Relaxed structures: HfPtTe4

One point defect at a time was put into HfPtTe4: Te vacancy (next to 3 Hf); Hf-on-Te antisite (next to 3 Hf); Pt vacancy. The perfect cell has 24 atoms. Its lattice was held, and the atoms relaxed.

HfPtTe4 (P-3m1), relaxed in r2SCAN+rVV10:
{"group": "P-3m1", "cell": {"a": 3.989, "c": 12.359}, "sites": [["Hf", "1a", 0, 0, 0], ["Pt", "1b", 0, 0, 0.5], ["Te", "2d", "1/3", "2/3", 0.3882], ["Te", "2d", "1/3", "2/3", 0.8593]]}

HfPtTe4 (P-3m1), relaxed in rVV10:
{"group": "P-3m1", "cell": {"a": 4.058, "c": 12.314}, "sites": [["Hf", "1a", 0, 0, 0], ["Pt", "1b", 0, 0, 0.5], ["Te", "2d", "1/3", "2/3", 0.1427], ["Te", "2d", "1/3", "2/3", 0.6149]]}

A neutral Te vacancy (next to 3 Hf) in HfPtTe4 (P-3m1), 24-atom cell, relaxed in r2SCAN+rVV10:
{"group": "P3m1", "cell": {"a": 7.977, "c": 12.359}, "sites": [["Hf", "1b", "1/3", "2/3", 0.0101], ["Hf", "3d", 0.3966, 0.1983, 0.9908], ["Pt", "1b", "1/3", "2/3", 0.4897], ["Pt", "3d", 0.3325, 0.1663, 0.501], ["Te", "1a", 0, 0, 0.6137], ["Te", "1c", "2/3", "1/3", 0.3898], ["Te", "1c", "2/3", "1/3", 0.819], ["Te", "3d", 0.0086, 0.5043, 0.6088], ["Te", "3d", 0.161, 0.322, 0.8785], ["Te", "3d", 0.1624, 0.3248, 0.3852], ["Te", "3d", 0.5014, 0.0028, 0.1474]]}

A neutral Te vacancy (next to 3 Hf) in HfPtTe4 (P-3m1), 24-atom cell, relaxed in rVV10:
{"group": "P3m1", "cell": {"a": 8.116, "c": 12.314}, "sites": [["Hf", "1b", "1/3", "2/3", 0.0092], ["Hf", "3d", 0.3991, 0.1996, 0.9917], ["Pt", "1b", "1/3", "2/3", 0.4882], ["Pt", "3d", 0.3323, 0.1662, 0.5007], ["Te", "1a", 0, 0, 0.6169], ["Te", "1c", "2/3", "1/3", 0.387], ["Te", "1c", "2/3", "1/3", 0.8166], ["Te", "3d", 0.0094, 0.5047, 0.611], ["Te", "3d", 0.1605, 0.3211, 0.8779], ["Te", "3d", 0.1618, 0.3236, 0.3814], ["Te", "3d", 0.5008, 0.0016, 0.1504]]}

A neutral Hf-on-Te antisite (next to 3 Hf) in HfPtTe4 (P-3m1), 24-atom cell, relaxed in r2SCAN+rVV10:
{"group": "P3m1", "cell": {"a": 7.977, "c": 12.359}, "sites": [["Hf", "1a", 0, 0, 0.1912], ["Hf", "1b", "1/3", "2/3", 0.0063], ["Hf", "3d", 0.3237, 0.1618, 0.005], ["Pt", "1b", "1/3", "2/3", 0.4819], ["Pt", "3d", 0.3326, 0.1663, 0.4927], ["Te", "1a", 0, 0, 0.6077], ["Te", "1c", "2/3", "1/3", 0.3822], ["Te", "1c", "2/3", "1/3", 0.8704], ["Te", "3d", 0.0013, 0.5006, 0.1489], ["Te", "3d", 0.0051, 0.5025, 0.6018], ["Te", "3d", 0.1589, 0.3179, 0.3743], ["Te", "3d", 0.1675, 0.335, 0.8641]]}

A neutral Hf-on-Te antisite (next to 3 Hf) in HfPtTe4 (P-3m1), 24-atom cell, relaxed in rVV10:
{"group": "P3m1", "cell": {"a": 8.116, "c": 12.314}, "sites": [["Hf", "1a", 0, 0, 0.1874], ["Hf", "1b", "1/3", "2/3", 0.0039], ["Hf", "3d", 0.3195, 0.1597, 0.0025], ["Pt", "1b", "1/3", "2/3", 0.4866], ["Pt", "3d", 0.3328, 0.1664, 0.4959], ["Te", "1a", 0, 0, 0.6131], ["Te", "1c", "2/3", "1/3", 0.3819], ["Te", "1c", "2/3", "1/3", 0.867], ["Te", "3d", 0.0007, 0.5003, 0.1472], ["Te", "3d", 0.0035, 0.5018, 0.6084], ["Te", "3d", 0.1595, 0.319, 0.3741], ["Te", "3d", 0.1679, 0.3358, 0.8586]]}

A neutral Pt vacancy in HfPtTe4 (P-3m1), 24-atom cell, relaxed in r2SCAN+rVV10:
23
Lattice="7.977 0 0 -3.9885 6.9083 0 0 0 12.3587" pbc="T T T"
Hf -0.082 6.797 0.003
Te 3.928 2.205 1.732
Te -2.068 5.647 1.738
Te 1.934 5.666 1.721
Te -0.056 2.21 1.75
Te 3.849 4.521 4.655
Te 0.105 4.761 4.794
Te 2.169 1.068 4.881
Te 6.43 1.299 5.202
Pt -2.033 3.803 6.128
Pt 4.299 0.147 6.229
Pt 1.95 3.39 6.178
Te -2.099 6.224 7.155
Te -0.17 2.418 7.475
Te 4.06 2.477 7.562
Te 1.981 5.6 7.701
Te 5.912 1.04 10.618
Te 1.929 1.064 10.606
Te -0.067 4.512 10.623
Te 3.927 4.516 10.635
Hf 5.914 3.335 12.353
Hf 1.93 3.358 12.357
Hf 3.934 6.829 12.357

A neutral Pt vacancy in HfPtTe4 (P-3m1), 24-atom cell, relaxed in rVV10:
23
Lattice="8.1161 0 0 -4.058 7.0287 0 0 0 12.3138" pbc="T T T"
Hf -0.078 6.933 0.006
Te 1.977 5.782 1.74
Te -0.048 2.264 1.767
Te 4.007 2.264 1.759
Te -2.094 5.759 1.754
Te 3.912 4.636 4.636
Te 0.081 4.815 4.734
Te 2.177 1.073 4.831
Te 6.519 1.291 5.128
Pt -2.084 3.834 6.112
Pt 4.349 0.12 6.2
Pt 1.978 3.441 6.155
Te -2.155 6.299 7.183
Te -0.172 2.43 7.48
Te 4.116 2.484 7.577
Te 2.046 5.712 7.676
Te 1.974 1.097 10.544
Te 6.023 1.072 10.557
Te -0.054 4.608 10.552
Te 4.008 4.61 10.572
Hf 1.976 3.436 12.312
Hf 6.032 3.406 12.306
Hf 4.015 6.966 12.313
